Relaxed structures: PbB2O3F2

One point defect at a time was put into PbB2O3F2: O vacancy; F vacancy; Cu interstitial. The perfect cell has 24 atoms. Its lattice was held, and the atoms relaxed.

A neutral O vacancy in PbB2O3F2 (P31m), 24-atom cell, relaxed in r2SCAN+rVV10 (VASP):
23
Lattice="-2.2556 -3.9069 -4.6263 -2.2556 3.9069 -4.6263 4.5113 0 -4.6263" pbc="T T T"
Pb 0.071 0 -9.202
Pb -4.425 0 -9.127
O 2.003 0 -7.68
O 1.295 -2.346 -7.598
O -0.9 -1.46 -7.564
O -0.9 1.46 -7.564
O 1.295 2.346 -7.598
B 2.293 -1.365 -7.164
B 2.293 1.365 -7.164
B -0.057 -2.578 -7.118
B -2.237 -1.045 -7.124
B -2.237 1.045 -7.124
B -0.057 2.578 -7.118
F -2.271 -1.255 -5.653
F 2.294 -1.293 -5.709
F -2.271 1.255 -5.653
F 2.294 1.293 -5.709
F -0.014 -2.578 -5.649
F -0.014 2.578 -5.649
Pb -0.091 0 -4.516
O -0.928 -1.836 -3.035
O -0.928 1.836 -3.035
O 1.701 0 -2.903

A neutral O vacancy in PbB2O3F2 (P31m), 24-atom cell, relaxed in rev-vdW-DF2 (VASP):
23
Lattice="-2.2689 -3.9299 -4.6928 -2.2689 3.9299 -4.6928 4.5378 0 -4.6928" pbc="T T T"
Pb 0.078 0 -9.308
Pb -4.423 0 -9.22
O 2.03 0 -7.797
O 1.297 -2.354 -7.71
O -0.91 -1.471 -7.67
O -0.91 1.471 -7.67
O 1.297 2.354 -7.71
B 2.305 -1.375 -7.267
B 2.305 1.375 -7.267
B -0.059 -2.593 -7.22
B -2.249 -1.05 -7.223
B -2.249 1.05 -7.223
B -0.059 2.593 -7.22
F 2.306 -1.301 -5.809
F 2.306 1.301 -5.809
F -0.013 -2.592 -5.743
F -2.288 -1.262 -5.749
F -2.288 1.262 -5.749
F -0.013 2.592 -5.743
Pb -0.101 0 -4.553
O -0.938 -1.86 -3.081
O -0.938 1.86 -3.081
O 1.712 0 -2.943

A neutral F vacancy in PbB2O3F2 (P31m), 24-atom cell, spin-polarized, relaxed in r2SCAN+rVV10 (VASP):
{"group": "R3", "cell": {"a": 7.814, "c": 13.879}, "sites": [["B", "3a", 0, 0, 0.1765], ["B", "3a", 0, 0, 0.5335], ["B", "3a", 0, 0, 0.8477], ["B", "9b", 0.0052, 0.6693, 0.5131], ["F", "3a", 0, 0, 0.071], ["F", "3a", 0, 0, 0.7409], ["F", "9b", 0.0037, 0.67, 0.4063], ["O", "9b", 0.1997, 0.7346, 0.8757], ["O", "9b", 0.2018, 0.128, 0.5432], ["O", "9b", 0.2024, 0.7384, 0.5463], ["Pb", "9b", 0.0298, 0.3562, 0.0048]]}

A neutral F vacancy in PbB2O3F2 (P31m), 24-atom cell, spin-polarized, relaxed in rev-vdW-DF2 (VASP):
{"group": "R3", "cell": {"a": 7.86, "c": 14.078}, "sites": [["B", "3a", 0, 0, 0.1761], ["B", "3a", 0, 0, 0.5348], ["B", "3a", 0, 0, 0.8479], ["B", "9b", 0.005, 0.6695, 0.5132], ["F", "3a", 0, 0, 0.0714], ["F", "3a", 0, 0, 0.7421], ["F", "9b", 0.0019, 0.6623, 0.074], ["O", "9b", 0.1996, 0.7342, 0.875], ["O", "9b", 0.2015, 0.1277, 0.5434], ["O", "9b", 0.2016, 0.7371, 0.5465], ["Pb", "9b", 0.029, 0.3543, 0.0032]]}

A neutral Cu interstitial in PbB2O3F2 (P31m), 24-atom cell, spin-polarized, relaxed in r2SCAN+rVV10 (VASP):
{"group": "R3m", "cell": {"a": 7.814, "c": 13.879}, "sites": [["B", "18c", 0.0033, 0.3341, 0.8435], ["Cu", "3a", 0, 0, 0.5294], ["F", "18c", 0.0007, 0.3325, 0.736], ["O", "9b", 0.1927, 0.3854, 0.2081], ["O", "9b", 0.1976, 0.3952, 0.5437], ["O", "9b", 0.1979, 0.3958, 0.8759], ["Pb", "3a", 0, 0, 0.3292], ["Pb", "3a", 0, 0, 0.7123], ["Pb", "3a", 0, 0, 0.9918]]}

A neutral Cu interstitial in PbB2O3F2 (P31m), 24-atom cell, spin-polarized, relaxed in rev-vdW-DF2 (VASP):
{"group": "R3m", "cell": {"a": 7.86, "c": 14.078}, "sites": [["B", "18c", 0.0036, 0.3342, 0.8435], ["Cu", "3a", 0, 0, 0.5286], ["F", "18c", 0.0002, 0.3349, 0.4035], ["O", "9b", 0.193, 0.3859, 0.2084], ["O", "9b", 0.1978, 0.3956, 0.8757], ["O", "9b", 0.1982, 0.3965, 0.5428], ["Pb", "3a", 0, 0, 0.3294], ["Pb", "3a", 0, 0, 0.7114], ["Pb", "3a", 0, 0, 0.9908]]}
